Tetragonal Re6PbGeC2 from first principles

This crystal was built from Re6SnGeC2 (P4/mmm; itself made from Mn3SnC by substitution) by replacing Sn by Pb.

Method
Structure relaxed by PBEsol in the program VASP. Relaxed separately: the machine-learned potential PET-OMat-S.

Computing times, on virtual CPUs of a shared server
Method | k-points | One run
PBEsol (VASP) | 8×8×4 | 2.6 min on 2 CPUs
MS2 (VASP) | 8×8×4 | 6.2 min on 2 CPUs
PET-OMat-S | n/a | under 1 s on 1 CPU
One run is the wall time to compute the 10-atom cell from scratch, at fixed geometry with those k-points, plus any analysis of its bands, orbitals and charges, which differs between methods.

A machine-learned potential finds that this structure, once disturbed, distorts and gains at least 132 meV per atom. The density of states is a broadened average over interpolated bands, and can be 20% or more from the value at the Fermi level itself. The formation energy's elemental references include diamond-cubic C.

Properties
Property | Method and value
Formation energy (eV/atom) | PBEsol gives 0.650, PET-OMat-S gives 0.654
Volume per atom (Å³) | PBEsol gives 13.88, PET-OMat-S gives 14.30
Density of states at E_F (states/eV per atom) | PBEsol gives 0.99

It has no band gap in PBEsol, and the states at the Fermi level are mainly Re d.

Stability
At 0 K, PET-OMat-S finds it unstable, with imaginary vibration at the zone centre (down to 121i cm⁻¹). In PBEsol it is unstable against its elements.

Structure
{"space_group": "P4/mmm (No. 123)", "abc_angstrom": [4.102, 4.102, 8.253], "angles": [90, 90, 90], "sites": [["C", "2h", 0.5, 0.5, 0.2509], ["Ge", "1a", 0, 0, 0], ["Pb", "1b", 0, 0, 0.5], ["Re", "1c", 0.5, 0.5, 0], ["Re", "4i", 0, 0.5, 0.2315], ["Re", "1d", 0.5, 0.5, 0.5]]}